Relaxed structures: MgSnO2

In MgSnO2, every Mg atom was replaced by Zn or Cd. Each began in the structure of MgSnO2, and the atoms and the lattice relaxed within its symmetry.

MgSnO2 (Pm), unstable to distortion according to a learned potential, relaxed in PBE (VASP):
{"group": "Pm", "cell": {"a": 5.121, "b": 3.607, "c": 11.142, "beta": 91.95}, "sites": [["Mg", "1a", 0.0886, 0, 0.1808], ["Mg", "1a", 0.7447, 0, 0.8542], ["Mg", "1b", 0.7051, 0.5, 0.6565], ["O", "1a", 0.3062, 0, 0.3398], ["O", "1a", 0.5524, 0, 0.6908], ["O", "1a", 0.984, 0, 0.0032], ["O", "1b", 0.24, 0.5, 0.1561], ["O", "1b", 0.484, 0.5, 0.5034], ["O", "1b", 0.8953, 0.5, 0.815], ["Sn", "1a", 0.2565, 0, 0.5446], ["Sn", "1b", 0.2087, 0.5, 0.9518], ["Sn", "1b", 0.5346, 0.5, 0.3037]]}

ZnSnO2 (Pm), unstable to distortion according to a learned potential, relaxed in PBE (VASP):
{"group": "Pm", "cell": {"a": 4.941, "b": 3.504, "c": 11.183, "beta": 91.24}, "sites": [["O", "1a", 0.2962, 0, 0.6589], ["O", "1a", 0.5497, 0, 0.309], ["O", "1a", 0.9699, 0, 0.9944], ["O", "1b", 0.2453, 0.5, 0.8468], ["O", "1b", 0.5056, 0.5, 0.4998], ["O", "1b", 0.9086, 0.5, 0.1856], ["Sn", "1a", 0.2592, 0, 0.4503], ["Sn", "1b", 0.2147, 0.5, 0.0486], ["Sn", "1b", 0.5389, 0.5, 0.7039], ["Zn", "1a", 0.053, 0, 0.8127], ["Zn", "1a", 0.712, 0, 0.1409], ["Zn", "1b", 0.7472, 0.5, 0.3492]]}

CdSnO2 (Pm), unstable to distortion according to a learned potential, relaxed in PBE (VASP):
{"group": "Pm", "cell": {"a": 5.175, "b": 3.555, "c": 11.654, "beta": 91.55}, "sites": [["Cd", "1a", 0.6454, 0, 0.1335], ["Cd", "1a", 0.9691, 0, 0.794], ["Cd", "1b", 0.8614, 0.5, 0.3634], ["O", "1a", 0.2967, 0, 0.6544], ["O", "1a", 0.5967, 0, 0.3299], ["O", "1a", 0.9619, 0, 0.9883], ["O", "1b", 0.2308, 0.5, 0.8421], ["O", "1b", 0.5251, 0.5, 0.5176], ["O", "1b", 0.9113, 0.5, 0.1724], ["Sn", "1a", 0.3254, 0, 0.4571], ["Sn", "1b", 0.1757, 0.5, 0.0375], ["Sn", "1b", 0.5005, 0.5, 0.7099]]}

CdSnO2 (Pm), held on the lattice of MgSnO2, relaxed in PBE (VASP):
{"group": "Pm", "cell": {"a": 5.121, "b": 3.607, "c": 11.143, "beta": 91.96}, "sites": [["Cd", "1a", 0.6415, 0, 0.8702], ["Cd", "1a", 0.9679, 0, 0.2071], ["Cd", "1b", 0.8496, 0.5, 0.6321], ["O", "1a", 0.3158, 0, 0.3421], ["O", "1a", 0.5866, 0, 0.6715], ["O", "1a", 0.9812, 0, 0.009], ["O", "1b", 0.2313, 0.5, 0.1585], ["O", "1b", 0.506, 0.5, 0.487], ["O", "1b", 0.9077, 0.5, 0.8266], ["Sn", "1a", 0.301, 0, 0.5406], ["Sn", "1b", 0.1922, 0.5, 0.9626], ["Sn", "1b", 0.5192, 0.5, 0.2927]]}
